Relaxed structures: Ti8Al15Ge

A second Ge atom was put on Al sites at different distances from the first, in Ge-doped TiAl2. All runs used one cell of 24 atoms, in which the atoms and the lattice relaxed.

Ti8Al15Ge (C2), relaxed in r2SCAN:
{"group": "C2", "cell": {"a": 5.572, "b": 24.204, "c": 5.572, "beta": 90.05}, "sites": [["Al", "2a", 0, 0.2501, 0], ["Al", "2a", 0, 0.4133, 0], ["Al", "2a", 0, 0.5861, 0], ["Al", "2a", 0, 0.7501, 0], ["Al", "2b", 0, 0.2502, 0.5], ["Al", "2b", 0, 0.7502, 0.5], ["Al", "2b", 0, 0.9135, 0.5], ["Al", "4c", 0.2463, 0.6645, 0.2463], ["Al", "4c", 0.248, 0.499, 0.752], ["Al", "4c", 0.2493, 0.4993, 0.2493], ["Al", "4c", 0.2499, 0.8363, 0.2502], ["Ge", "2b", 0, 0.0894, 0.5], ["Ti", "2a", 0, 0.0772, 0], ["Ti", "2a", 0, 0.9221, 0], ["Ti", "2b", 0, 0.4221, 0.5], ["Ti", "2b", 0, 0.5772, 0.5], ["Ti", "4c", 0.2483, 0.1721, 0.2518], ["Ti", "4c", 0.2497, 0.328, 0.2499]]}

Ti8Al15Ge (C2), relaxed in PBEsol:
{"group": "C2", "cell": {"a": 5.55, "b": 24.152, "c": 5.55, "beta": 90.05}, "sites": [["Al", "2a", 0, 0.2502, 0], ["Al", "2a", 0, 0.4132, 0], ["Al", "2a", 0, 0.5862, 0], ["Al", "2a", 0, 0.75, 0], ["Al", "2b", 0, 0.2501, 0.5], ["Al", "2b", 0, 0.7502, 0.5], ["Al", "2b", 0, 0.9133, 0.5], ["Al", "4c", 0.2463, 0.6643, 0.2463], ["Al", "4c", 0.2483, 0.499, 0.7517], ["Al", "4c", 0.2498, 0.4995, 0.2498], ["Al", "4c", 0.2499, 0.8365, 0.2501], ["Ge", "2b", 0, 0.0894, 0.5], ["Ti", "2a", 0, 0.0772, 0], ["Ti", "2a", 0, 0.9222, 0], ["Ti", "2b", 0, 0.4222, 0.5], ["Ti", "2b", 0, 0.5773, 0.5], ["Ti", "4c", 0.248, 0.1721, 0.2521], ["Ti", "4c", 0.2497, 0.328, 0.2499]]}

Ti4Al7Ge (P-1), close pair, relaxed in r2SCAN:
{"group": "P-1", "cell": {"a": 5.56, "b": 5.56, "c": 12.434, "alpha": 77.26, "beta": 89.81, "gamma": 89.96}, "sites": [["Al", "2i", 0.1241, 0.0021, 0.2475], ["Al", "2i", 0.1255, 0.6627, 0.9229], ["Al", "2i", 0.1258, 0.5053, 0.2476], ["Al", "2i", 0.3745, 0.8368, 0.0766], ["Al", "2i", 0.3765, 0.4981, 0.7508], ["Al", "2i", 0.3781, 0.6617, 0.4206], ["Al", "2i", 0.3791, 0.9996, 0.7523], ["Ge", "2i", 0.1357, 0.8263, 0.5761], ["Ti", "2i", 0.1229, 0.3184, 0.5953], ["Ti", "2i", 0.1257, 0.1714, 0.9056], ["Ti", "2i", 0.366, 0.1706, 0.4046], ["Ti", "2i", 0.3746, 0.3281, 0.0943]]}

Ti4Al7Ge (P-1), close pair, relaxed in PBEsol:
{"group": "P-1", "cell": {"a": 5.536, "b": 5.537, "c": 12.41, "alpha": 77.27, "beta": 89.84, "gamma": 89.98}, "sites": [["Al", "2i", 0.1239, 0.0022, 0.2478], ["Al", "2i", 0.1254, 0.6626, 0.9232], ["Al", "2i", 0.1257, 0.5048, 0.2476], ["Al", "2i", 0.3746, 0.8369, 0.0764], ["Al", "2i", 0.3759, 0.4989, 0.7504], ["Al", "2i", 0.3783, 0.6612, 0.421], ["Al", "2i", 0.3786, 0.9995, 0.7523], ["Ge", "2i", 0.1348, 0.8275, 0.5755], ["Ti", "2i", 0.1223, 0.3186, 0.5953], ["Ti", "2i", 0.1256, 0.1715, 0.9055], ["Ti", "2i", 0.3662, 0.1701, 0.4046], ["Ti", "2i", 0.3747, 0.328, 0.0944]]}

Ti4Al7Ge (C2), middle pair, relaxed in r2SCAN:
{"group": "C2", "cell": {"a": 5.567, "b": 24.229, "c": 5.567, "beta": 90.32}, "sites": [["Al", "2a", 0, 0.25, 0], ["Al", "2a", 0, 0.4144, 0], ["Al", "2a", 0, 0.5867, 0], ["Al", "2a", 0, 0.7499, 0], ["Al", "2b", 0, 0.0865, 0.5], ["Al", "2b", 0, 0.2498, 0.5], ["Al", "4c", 0.2409, 0.3368, 0.7589], ["Al", "4c", 0.2447, 0.1624, 0.7548], ["Al", "4c", 0.2482, 0.501, 0.2479], ["Al", "4c", 0.2492, 0.5006, 0.7503], ["Ge", "2b", 0, 0.7504, 0.5], ["Ge", "2b", 0, 0.9101, 0.5], ["Ti", "2a", 0, 0.0773, 0], ["Ti", "2a", 0, 0.9228, 0], ["Ti", "2b", 0, 0.4229, 0.5], ["Ti", "2b", 0, 0.5779, 0.5], ["Ti", "4c", 0.2434, 0.6734, 0.7441], ["Ti", "4c", 0.2447, 0.8266, 0.745]]}

Ti4Al7Ge (C2), middle pair, relaxed in PBEsol:
{"group": "C2", "cell": {"a": 5.544, "b": 24.177, "c": 5.544, "beta": 90.36}, "sites": [["Al", "2a", 0, 0.2501, 0], ["Al", "2a", 0, 0.4143, 0], ["Al", "2a", 0, 0.5868, 0], ["Al", "2a", 0, 0.7498, 0], ["Al", "2b", 0, 0.0867, 0.5], ["Al", "2b", 0, 0.2497, 0.5], ["Al", "4c", 0.241, 0.3369, 0.7588], ["Al", "4c", 0.2446, 0.1624, 0.7549], ["Al", "4c", 0.2485, 0.5011, 0.2483], ["Al", "4c", 0.2497, 0.5005, 0.7498], ["Ge", "2b", 0, 0.7503, 0.5], ["Ge", "2b", 0, 0.91, 0.5], ["Ti", "2a", 0, 0.0773, 0], ["Ti", "2a", 0, 0.9228, 0], ["Ti", "2b", 0, 0.4229, 0.5], ["Ti", "2b", 0, 0.5779, 0.5], ["Ti", "4c", 0.2431, 0.6735, 0.7437], ["Ti", "4c", 0.2439, 0.8264, 0.7442]]}

Ti4Al7Ge (C2), far pair, relaxed in r2SCAN:
{"group": "C2", "cell": {"a": 5.566, "b": 24.23, "c": 5.568, "beta": 90.45}, "sites": [["Al", "2a", 0, 0.4132, 0], ["Al", "2a", 0, 0.586, 0], ["Al", "2a", 0, 0.7501, 0], ["Al", "2b", 0, 0.2503, 0.5], ["Al", "2b", 0, 0.7503, 0.5], ["Al", "2b", 0, 0.9138, 0.5], ["Al", "4c", 0.2411, 0.6632, 0.2514], ["Al", "4c", 0.2449, 0.8375, 0.2548], ["Al", "4c", 0.2477, 0.4987, 0.7529], ["Al", "4c", 0.2493, 0.4992, 0.2497], ["Ge", "2a", 0, 0.251, 0], ["Ge", "2b", 0, 0.0893, 0.5], ["Ti", "2a", 0, 0.0772, 0], ["Ti", "2a", 0, 0.9221, 0], ["Ti", "2b", 0, 0.422, 0.5], ["Ti", "2b", 0, 0.5765, 0.5], ["Ti", "4c", 0.2416, 0.1736, 0.2458], ["Ti", "4c", 0.2464, 0.3267, 0.2471]]}

Ti4Al7Ge (C2), far pair, relaxed in PBEsol:
{"group": "C2", "cell": {"a": 5.543, "b": 24.174, "c": 5.545, "beta": 90.46}, "sites": [["Al", "2a", 0, 0.413, 0], ["Al", "2a", 0, 0.5862, 0], ["Al", "2a", 0, 0.75, 0], ["Al", "2b", 0, 0.2502, 0.5], ["Al", "2b", 0, 0.7504, 0.5], ["Al", "2b", 0, 0.9137, 0.5], ["Al", "4c", 0.2411, 0.6632, 0.2514], ["Al", "4c", 0.245, 0.8376, 0.2547], ["Al", "4c", 0.248, 0.4988, 0.7525], ["Al", "4c", 0.2498, 0.4994, 0.2501], ["Ge", "2a", 0, 0.251, 0], ["Ge", "2b", 0, 0.0893, 0.5], ["Ti", "2a", 0, 0.0773, 0], ["Ti", "2a", 0, 0.9221, 0], ["Ti", "2b", 0, 0.4221, 0.5], ["Ti", "2b", 0, 0.5766, 0.5], ["Ti", "4c", 0.2411, 0.1737, 0.2459], ["Ti", "4c", 0.246, 0.3266, 0.2468]]}
